Relaxed structures: Ti

Superlattices of Ti and Ta were built with (0001) interfaces. Each has n planes of Ti and then n of Ta, and n was varied. Each stands free: its atoms and lattice relaxed, so the two kinds of layer share one in-plane lattice. The two pure crystals are given unstrained, in the same structure.

Ti (P63/mmc), relaxed in vdW-DF3-opt1 (Quantum ESPRESSO):
{"group": "P6_3/mmc", "cell": {"a": 2.902, "c": 4.589}, "sites": [["Ti", "2c", "1/3", "2/3", 0.25]]}

Ti (P63/mmc), relaxed in vdW-DF-C09 (SIESTA):
{"group": "P6_3/mmc", "cell": {"a": 2.904, "c": 4.591}, "sites": [["Ti", "2c", "1/3", "2/3", 0.25]]}

TaTi (P-6m2), 1 + 1 superlattice, unstable to distortion according to a learned potential, relaxed in r2SCAN (VASP):
{"group": "P-6m2", "cell": {"a": 2.921, "c": 4.847}, "sites": [["Ta", "1e", "2/3", "1/3", 0], ["Ti", "1d", "1/3", "2/3", 0.5]]}

TaTi (P-6m2), 1 + 1 superlattice, unstable to distortion according to a learned potential, relaxed in PBEsol (VASP):
{"group": "P-6m2", "cell": {"a": 2.889, "c": 4.807}, "sites": [["Ta", "1e", "2/3", "1/3", 0], ["Ti", "1d", "1/3", "2/3", 0.5]]}

TaTi (P-6m2), 1 + 1 superlattice, unstable to distortion according to a learned potential, relaxed in LDA (Quantum ESPRESSO):
{"group": "P-6m2", "cell": {"a": 2.85, "c": 4.782}, "sites": [["Ta", "1e", "2/3", "1/3", 0], ["Ti", "1d", "1/3", "2/3", 0.5]]}

TaTi (P-6m2), 1 + 1 superlattice, unstable to distortion according to a learned potential, relaxed in vdW-DF3-opt1 (Quantum ESPRESSO):
{"group": "P-6m2", "cell": {"a": 2.893, "c": 4.818}, "sites": [["Ta", "1e", "2/3", "1/3", 0], ["Ti", "1d", "1/3", "2/3", 0.5]]}

TaTi (P-6m2), 1 + 1 superlattice, unstable to distortion according to a learned potential, relaxed in vdW-DF-C09 (SIESTA):
{"group": "P-6m2", "cell": {"a": 2.891, "c": 4.82}, "sites": [["Ta", "1e", "2/3", "1/3", 0], ["Ti", "1d", "1/3", "2/3", 0.5]]}

TaTi (P-3m1), 2 + 2 superlattice, unstable to distortion according to a learned potential, relaxed in r2SCAN (VASP):
{"group": "P-3m1", "cell": {"a": 2.908, "c": 9.778}, "sites": [["Ta", "2d", "1/3", "2/3", 0.1304], ["Ti", "2d", "1/3", "2/3", 0.6181]]}

TaTi (P-3m1), 2 + 2 superlattice, unstable to distortion according to a learned potential, relaxed in PBEsol (VASP):
{"group": "P-3m1", "cell": {"a": 2.878, "c": 9.687}, "sites": [["Ta", "2d", "1/3", "2/3", 0.1308], ["Ti", "2d", "1/3", "2/3", 0.6177]]}

TaTi (P-3m1), 2 + 2 superlattice, unstable to distortion according to a learned potential, relaxed in vdW-DF3-opt1 (Quantum ESPRESSO):
{"group": "P-3m1", "cell": {"a": 2.882, "c": 9.712}, "sites": [["Ta", "2d", "1/3", "2/3", 0.131], ["Ti", "2d", "1/3", "2/3", 0.6174]]}

TaTi (P-3m1), 2 + 2 superlattice, unstable to distortion according to a learned potential, relaxed in vdW-DF-C09 (SIESTA):
{"group": "P-3m1", "cell": {"a": 2.882, "c": 9.699}, "sites": [["Ta", "2d", "1/3", "2/3", 0.1307], ["Ti", "2d", "1/3", "2/3", 0.6179]]}

TaTi (P-6m2), 3 + 3 superlattice, unstable to distortion according to a learned potential, relaxed in r2SCAN (VASP):
{"group": "P-6m2", "cell": {"a": 2.912, "c": 14.635}, "sites": [["Ta", "1c", "1/3", "2/3", 0], ["Ta", "2i", "2/3", "1/3", 0.1737], ["Ti", "1f", "2/3", "1/3", 0.5], ["Ti", "2h", "1/3", "2/3", 0.3403]]}

TaTi (P-6m2), 3 + 3 superlattice, unstable to distortion according to a learned potential, relaxed in PBEsol (VASP):
{"group": "P-6m2", "cell": {"a": 2.88, "c": 14.507}, "sites": [["Ta", "1c", "1/3", "2/3", 0], ["Ta", "2i", "2/3", "1/3", 0.1744], ["Ti", "1f", "2/3", "1/3", 0.5], ["Ti", "2h", "1/3", "2/3", 0.3413]]}

TaTi (P-6m2), 3 + 3 superlattice, unstable to distortion according to a learned potential, relaxed in vdW-DF3-opt1 (Quantum ESPRESSO):
{"group": "P-6m2", "cell": {"a": 2.884, "c": 14.549}, "sites": [["Ta", "1c", "1/3", "2/3", 0], ["Ta", "2i", "2/3", "1/3", 0.1746], ["Ti", "1f", "2/3", "1/3", 0.5], ["Ti", "2h", "1/3", "2/3", 0.3416]]}

TaTi (P-6m2), 3 + 3 superlattice, unstable to distortion according to a learned potential, relaxed in vdW-DF-C09 (SIESTA):
{"group": "P-6m2", "cell": {"a": 2.885, "c": 14.527}, "sites": [["Ta", "1c", "1/3", "2/3", 0], ["Ta", "2i", "2/3", "1/3", 0.1742], ["Ti", "1f", "2/3", "1/3", 0.5], ["Ti", "2h", "1/3", "2/3", 0.3412]]}

TaTi (P-3m1), 4 + 4 superlattice, unstable to distortion according to a learned potential, relaxed in r2SCAN (VASP):
{"group": "P-3m1", "cell": {"a": 2.91, "c": 19.521}, "sites": [["Ta", "2d", "1/3", "2/3", 0.1956], ["Ta", "2d", "1/3", "2/3", 0.9346], ["Ti", "2d", "1/3", "2/3", 0.439], ["Ti", "2d", "1/3", "2/3", 0.6797]]}

TaTi (P-3m1), 4 + 4 superlattice, unstable to distortion according to a learned potential, relaxed in PBEsol (VASP):
{"group": "P-3m1", "cell": {"a": 2.881, "c": 19.324}, "sites": [["Ta", "2d", "1/3", "2/3", 0.1964], ["Ta", "2d", "1/3", "2/3", 0.9344], ["Ti", "2d", "1/3", "2/3", 0.4397], ["Ti", "2d", "1/3", "2/3", 0.6786]]}

TaTi (P-3m1), 4 + 4 superlattice, unstable to distortion according to a learned potential, relaxed in vdW-DF3-opt1 (Quantum ESPRESSO):
{"group": "P-3m1", "cell": {"a": 2.885, "c": 19.38}, "sites": [["Ta", "2d", "1/3", "2/3", 0.1966], ["Ta", "2d", "1/3", "2/3", 0.9343], ["Ti", "2d", "1/3", "2/3", 0.4397], ["Ti", "2d", "1/3", "2/3", 0.6783]]}

TaTi (P-3m1), 4 + 4 superlattice, unstable to distortion according to a learned potential, relaxed in vdW-DF-C09 (SIESTA):
{"group": "P-3m1", "cell": {"a": 2.885, "c": 19.356}, "sites": [["Ta", "2d", "1/3", "2/3", 0.1962], ["Ta", "2d", "1/3", "2/3", 0.9345], ["Ti", "2d", "1/3", "2/3", 0.4397], ["Ti", "2d", "1/3", "2/3", 0.6787]]}

Ta (P63/mmc), unstable to distortion according to a learned potential, relaxed in LDA (Quantum ESPRESSO):
{"group": "P6_3/mmc", "cell": {"a": 2.833, "c": 5.053}, "sites": [["Ta", "2c", "1/3", "2/3", 0.25]]}

Ta (P63/mmc), unstable to distortion according to a learned potential, relaxed in vdW-DF3-opt1 (Quantum ESPRESSO):
{"group": "P6_3/mmc", "cell": {"a": 2.872, "c": 5.107}, "sites": [["Ta", "2c", "1/3", "2/3", 0.25]]}

Ta (P63/mmc), unstable to distortion according to a learned potential, relaxed in vdW-DF-C09 (SIESTA):
{"group": "P6_3/mmc", "cell": {"a": 2.874, "c": 5.084}, "sites": [["Ta", "2c", "1/3", "2/3", 0.25]]}
